Relaxed structures: NiAu2CuIn2

In NiAu2CuIn2, every Ni atom was replaced by Co, Pd or Ag. Each began in the structure of NiAu2CuIn2, and the atoms and the lattice relaxed within its symmetry.

AgAu2CuIn2 (P3m1), held on the lattice of NiAu2CuIn2, relaxed in PBEsol (Quantum ESPRESSO):
{"group": "P3m1", "cell": {"a": 4.486, "c": 5.585}, "sites": [["Ag", "1b", "1/3", "2/3", 0.8171], ["Au", "1a", 0, 0, 0.9938], ["Au", "1c", "2/3", "1/3", 0.184], ["Cu", "1a", 0, 0, 0.503], ["In", "1b", "1/3", "2/3", 0.323], ["In", "1c", "2/3", "1/3", 0.6791]]}
